Relaxed structures: Ni8AgAu3

In Ni8AgAu3, every Ag atom was replaced by Cu or Pd. Each began in the structure of Ni8AgAu3, and the atoms and the lattice relaxed within its symmetry.

Ni8AgAu3 (P-6m2), spin-polarized, unstable to distortion according to a learned potential, relaxed in r2SCAN (VASP):
{"group": "P-6m2", "cell": {"a": 4.26, "c": 10.094}, "sites": [["Ag", "1b", 0, 0, 0.5], ["Au", "1a", 0, 0, 0], ["Au", "2h", "1/3", "2/3", 0.251], ["Ni", "1c", "1/3", "2/3", 0], ["Ni", "1d", "1/3", "2/3", 0.5], ["Ni", "2g", 0, 0, 0.2502], ["Ni", "2i", "2/3", "1/3", 0.125], ["Ni", "2i", "2/3", "1/3", 0.3764]]}

Ni8AgAu3 (P-6m2), spin-polarized, unstable to distortion according to a learned potential, relaxed in optPBE-vdW (VASP):
{"group": "P-6m2", "cell": {"a": 4.312, "c": 10.215}, "sites": [["Ag", "1b", 0, 0, 0.5], ["Au", "1a", 0, 0, 0], ["Au", "2h", "1/3", "2/3", 0.2517], ["Ni", "1c", "1/3", "2/3", 0], ["Ni", "1d", "1/3", "2/3", 0.5], ["Ni", "2g", 0, 0, 0.2493], ["Ni", "2i", "2/3", "1/3", 0.1256], ["Ni", "2i", "2/3", "1/3", 0.3753]]}

Ni8CuAu3 (P-6m2), spin-polarized, unstable to distortion according to a learned potential, relaxed in optPBE-vdW (VASP):
{"group": "P-6m2", "cell": {"a": 4.261, "c": 10.111}, "sites": [["Au", "1a", 0, 0, 0], ["Au", "2h", "1/3", "2/3", 0.2502], ["Cu", "1b", 0, 0, 0.5], ["Ni", "1c", "1/3", "2/3", 0], ["Ni", "1d", "1/3", "2/3", 0.5], ["Ni", "2g", 0, 0, 0.2628], ["Ni", "2i", "2/3", "1/3", 0.1266], ["Ni", "2i", "2/3", "1/3", 0.3802]]}

Ni8PdAu3 (P-6m2), spin-polarized, unstable to distortion according to a learned potential, relaxed in PBEsol (VASP):
{"group": "P-6m2", "cell": {"a": 4.201, "c": 9.975}, "sites": [["Au", "1a", 0, 0, 0], ["Au", "2h", "1/3", "2/3", 0.2511], ["Ni", "1c", "1/3", "2/3", 0], ["Ni", "1d", "1/3", "2/3", 0.5], ["Ni", "2g", 0, 0, 0.2529], ["Ni", "2i", "2/3", "1/3", 0.1256], ["Ni", "2i", "2/3", "1/3", 0.377], ["Pd", "1b", 0, 0, 0.5]]}

Ni8PdAu3 (P-6m2), spin-polarized, unstable to distortion according to a learned potential, relaxed in optPBE-vdW (VASP):
{"group": "P-6m2", "cell": {"a": 4.29, "c": 10.199}, "sites": [["Au", "1a", 0, 0, 0], ["Au", "2h", "1/3", "2/3", 0.2512], ["Ni", "1c", "1/3", "2/3", 0], ["Ni", "1d", "1/3", "2/3", 0.5], ["Ni", "2g", 0, 0, 0.2532], ["Ni", "2i", "2/3", "1/3", 0.1256], ["Ni", "2i", "2/3", "1/3", 0.3772], ["Pd", "1b", 0, 0, 0.5]]}
